Hg7Cu (Fmmm)

Hg7Cu was derived from Ag7Cu (Fmmm) by replacing Ag by Hg.

We optimised the atoms and lattice with plane-wave r2SCAN in our DFT code, keeping the symmetry. For comparison we relaxed it with the hybrid HSE06 (our DFT code), PBEsol (our DFT code) and the machine-learned potential PET-OMAD-S.

Computing times, on virtual CPUs of a shared Intel Xeon server
Method | k-points | One run
r2SCAN (our DFT code) | 8×8×8 | 3.8 min on 1 CPU
PBEsol (our DFT code) | 8×8×8 | 2.1 min on 1 CPU
SCAN+rVV10 (VASP) | 8×8×8 | not given
r2SCAN+D3(BJ)-ATM (our DFT code) | 8×8×8 | 2.2 min on 1 CPU
HSE06 (our DFT code) | 7×7×7 | 97 s on 12 CPUs
PET-OMAD-S | n/a | under 1 s on 1 CPU
One run is the wall time to compute the 8-atom cell from scratch, at fixed geometry with those k-points, plus any analysis of its bands, orbitals and charges, which differs between methods.

The cell's proportions changed by 42% as it relaxed. A machine-learned potential finds that this structure, once disturbed, distorts and gains at least 74 meV per atom. HSE06 tends to make a metal's bands too wide and its moments too large, so a GGA is often nearer to measurement. The density of states is a broadened average over interpolated bands, and can be 20% or more from the value at the Fermi level itself.

The crystal is orthorhombic, Fmmm (No. 69), with a = 5.672 Å, b = 8.021 Å, c = 16.196 Å. Its sites are Cu 4a (0, 0, 0); Hg 4b (0, 0, 1/2), 8i (0, 0, 0.2442), 16j (1/4, 1/4, 0.1126).

Property | r2SCAN | HSE06 | PBEsol | PET-OMAD-S
Formation energy (eV/atom) | 0.138 | 0.086 | 0.093 | 0.084
Volume per atom (Å³) | 23.03 | 23.11 | 21.43 | 21.32
Density of states at E_F (states/eV per atom) | 0.34 | 0.35 | 0.33 | n/a
Highest phonon at Γ (cm⁻¹) | 139 | n/a | 140 | 149

It has no band gap in r2SCAN, and the states at the Fermi level are mainly Hg p and Hg s. It has none in HSE06 either.

At 0 K, r2SCAN finds it unstable, with imaginary vibration at the zone centre (down to 27i cm⁻¹), though local-orbital WC in the program SIESTA finds no imaginary vibration at the zone centre. In r2SCAN it is unstable against its elements.